Relaxed structures: SnSi2Ge3

Films of SnSi2Ge3 with (010) faces were cut to different thicknesses. Hydrogen caps every broken bond. Indices refer to the conventional cell of the ordered crystal (Imm2). On the cubic axes of the simpler crystal in which Si and Sn aren't told apart, (010) is of the type {110}. The in-plane lattice was held at the bulk's, and all atoms relaxed.

The (010) surface of SnSi2Ge3 (Imm2), 12.1 Å film, hydrogen-capped, relaxed in PBEsol (VASP):
16
Lattice="4.0429 0 0 0 5.7247 0 0 0 25.7811" pbc="T T F"
H 2.021 3.499 6.474
H 0 0.972 6.726
Ge 2.021 4.383 7.747
Si 0 5.689 7.85
Ge 0 1.219 9.876
Sn 2.021 2.837 9.863
Si 0 5.701 11.913
Ge 2.021 4.361 12.013
Ge 0 1.498 13.768
Si 2.021 2.838 13.868
Ge 2.021 4.081 15.905
Sn 0 5.699 15.918
Si 2.021 2.827 17.931
Ge 0 1.521 18.034
H 2.021 3.834 19.055
H 0 0.637 19.307

The (010) surface of SnSi2Ge3 (Imm2), 18.2 Å film, hydrogen-capped, relaxed in PBEsol (VASP):
22
Lattice="4.0429 0 0 0 5.7247 0 0 0 31.8386" pbc="T T F"
H 2.021 3.502 6.48
H 0 0.976 6.726
Ge 2.021 4.389 7.751
Si 0 5.695 7.851
Ge 0 1.226 9.877
Sn 2.021 2.844 9.869
Si 0 5.708 11.913
Ge 2.021 4.369 12.019
Ge 0 1.509 13.765
Si 2.021 2.847 13.873
Ge 2.021 4.086 15.919
Sn 0 5.712 15.919
Si 2.021 2.847 17.966
Ge 0 1.509 18.074
Ge 2.021 4.369 19.82
Si 0 5.708 19.925
Ge 0 1.226 21.962
Sn 2.021 2.844 21.97
Si 0 5.695 23.987
Ge 2.021 4.389 24.088
H 0 0.976 25.113
H 2.021 3.502 25.358
